TaCoSi (R-3m)

TaCoSi was modelled from VCoSi (R-3m; itself made from CoSi2 by substitution) by replacing V by Ta.

How was it computed?
We optimised the atoms and lattice with plane-wave r2SCAN in our DFT code, keeping the symmetry. For comparison we relaxed it with the hybrid HSE06 (our DFT code), PBEsol (our DFT code) and the hybrid HISS+SOC (our DFT code).

Computing times, on virtual CPUs of a shared AMD EPYC server
Method | k-points | One run
r2SCAN (our DFT code) | 12×12×12 | 80 s on 1 CPU
r2SCAN (VASP) | 12×12×12 | not given
PBEsol (our DFT code) | 12×12×12 | 53 s on 1 CPU
r2SCAN-L (VASP) | 12×12×12 | not given
r2SCAN (our DFT code, second run) | 12×12×12 | 52 s on 1 CPU
HSE06 (our DFT code) | 11×11×11 | 39 s on 12 CPUs
HISS+SOC (our DFT code) | 4×4×4 | 2.1 min on 2 CPUs
One run is the wall time to compute the 6-atom cell from scratch, at fixed geometry with those k-points, plus any analysis of its bands, orbitals and charges, which differs between methods. Semilocal runs correct the energies, forces and stresses of HISS+SOC (our DFT code) for a coarse k-mesh, and a single run's time leaves them out.

The properties listed below are for a state with no moment on Co. HISS is a doubly range-separated hybrid on PBE, with exact exchange only at middle range.

Where are the atoms?
The crystal is trigonal (R-3m). Its primitive cell in extended XYZ format, in Å:
6
Lattice="1.9261 3.3362 0 -1.9261 3.3362 0 0 -2.2241 7.0368" pbc="T T T"
Si 0 2.224 0.794
Si 0 2.224 6.243
Ta 0 0 2.5
Ta 0 4.448 4.537
Co 0 0 0
Co 0 2.224 3.518

What does the calculation predict?
Property | r2SCAN | HSE06 | PBEsol | HISS+SOC
Band gap (eV) | 0.28 | 0.58 | 0.09 | 0.67
Formation energy (eV/atom) | −0.152 | −0.058 | −0.239 | n/a
Volume per atom (Å³) | 15.07 | 14.96 | 14.92 | 14.77
Bulk modulus (GPa) | 196 | 200 | 196 | n/a
Harmonic-mean electron mass (m_e) | n/a | 2.604 | n/a | n/a
Harmonic-mean hole mass (m_e) | n/a | 0.64 | n/a | 0.62
Shear modulus (GPa) | 100 | 108 | 88 | n/a
Debye temperature from elasticity (K) | 428 | 443 | 403 | n/a

The r2SCAN gap is so narrow that the bands may be crossed or inverted. The machine-learned potential SevenNet-l3i5 disagrees on the shear modulus, giving 53 GPa.

What is known of its stability?
At 0 K, PBEsol finds no imaginary vibration at the zone centre, though the machine-learned potential SevenNet-l3i5 finds it unstable, with imaginary vibration in a supercell of 24 atoms (down to 67i cm⁻¹).